Relaxed structures: Pt3PdGeSi3

The amount of Al in Pt3PdGeSi3 was varied, by putting it in place of one Si atom (next to 2 Ge, 1 Pd and 5 Pt) in cells of 32 and 16 atoms. In each cell the atoms and the lattice relaxed.

Al substituting for Si (next to 2 Ge, 1 Pd and 5 Pt) in Pt3PdGeSi3 (Pm), 8.33% Al, relaxed in PBEsol (GPAW):
32
Lattice="0 -6.0238 -5.6151 0 -6.052 5.618 -7.1729 -0.0141 5.6166" pbc="T T T"
Pt -0.006 -7.89 -2.817
Ge -3.613 -5.536 -1.805
Ge -0.001 -5.512 -1.792
Si -1.798 -8.591 -1.008
Pt -3.589 -7.234 0.041
Pt -0.028 -7.24 0.007
Pd -5.38 -4.855 0.036
Pd -1.805 -4.87 0.017
Si -3.598 -9.569 1.035
Si -0.005 -9.541 1.037
Si -3.582 -3.503 1.035
Si -5.38 -6.545 1.788
Si -1.782 -6.54 1.786
Si -1.804 -0.502 1.785
Pt -1.813 -10.204 2.761
Pt -5.38 -10.146 2.777
Pt -3.58 -7.904 2.8
Pt -0.068 -7.941 2.832
Pt -1.774 -4.166 2.76
Pt -5.38 -4.133 2.76
Pt -3.519 -1.903 2.831
Ge -3.585 -5.527 3.825
Si -5.38 -8.556 4.615
Si -1.789 -8.605 4.609
Si -5.38 -2.517 4.572
Pt -3.559 -7.254 5.624
Pd -5.38 -4.851 5.605
Pd -1.782 -4.884 5.633
Pt -7.171 -1.21 5.656
Si -7.162 -3.545 6.65
Al -5.38 -6.581 7.412
Ge -7.146 -5.565 9.428

Al substituting for Si (next to 2 Ge, 1 Pd and 5 Pt) in Pt3PdGeSi3 (Pm), 16.7% Al, relaxed in PBEsol (GPAW):
16
Lattice="-3.6046 0.013 -5.5826 -3.6046 -0.013 5.5826 -3.6046 6.0501 -0.0002" pbc="T T T"
Pt -5.407 1.905 -2.825
Pt -7.136 4.166 -2.773
Ge -3.611 0.51 -1.798
Si -5.407 3.523 -0.962
Pd -5.407 1.19 0.03
Pd -1.802 1.198 -0.025
Pt -7.244 4.847 0.023
Pt -3.57 4.847 0.023
Si -7.234 2.523 1.03
Si -3.58 2.523 1.03
Al -5.407 5.512 1.788
Si -9.011 5.554 1.767
Pt -5.407 1.908 2.738
Pt -7.283 4.153 2.809
Ge -3.598 0.497 3.785
Si -5.407 3.517 4.524
